Relaxed structures: HoNiSb

In HoNiSb, every Ho atom was replaced by Sc, Tb or Dy. Each began in the structure of HoNiSb, and the atoms and the lattice relaxed within its symmetry.

HoNiSb (F-43m), spin-polarized, relaxed in PBEsol:
{"group": "F-43m", "cell": {"a": 6.265}, "sites": [["Ho", "4b", 0, 0, 0.5], ["Ni", "4d", 0.25, 0.25, 0.75], ["Sb", "4a", 0, 0, 0]]}

TbNiSb (F-43m), spin-polarized, relaxed in PBEsol:
{"group": "F-43m", "cell": {"a": 6.269}, "sites": [["Ni", "4d", 0.25, 0.25, 0.75], ["Sb", "4a", 0, 0, 0], ["Tb", "4b", 0, 0, 0.5]]}

ScNiSb (F-43m), held on the lattice of HoNiSb, spin-polarized, relaxed in PBEsol:
{"group": "F-43m", "cell": {"a": 6.265}, "sites": [["Ni", "4d", 0.25, 0.25, 0.75], ["Sb", "4a", 0, 0, 0], ["Sc", "4b", 0, 0, 0.5]]}
